Relaxed structures: Zn2Ge2C3

In Zn2Ge2C3, every Ge atom was replaced by Si or Sn. Each began in the structure of Zn2Ge2C3, and the atoms and the lattice relaxed within its symmetry.

Zn2Sn2C3 (R3m), held on the lattice of Zn2Ge2C3, relaxed in PBEsol (VASP):
{"group": "R3m", "cell": {"a": 3.337, "c": 26.368}, "sites": [["C", "3a", 0, 0, 0.0061], ["C", "3a", 0, 0, 0.2247], ["C", "3a", 0, 0, 0.7849], ["Sn", "3a", 0, 0, 0.3017], ["Sn", "3a", 0, 0, 0.8619], ["Zn", "3a", 0, 0, 0.1104], ["Zn", "3a", 0, 0, 0.7132]]}
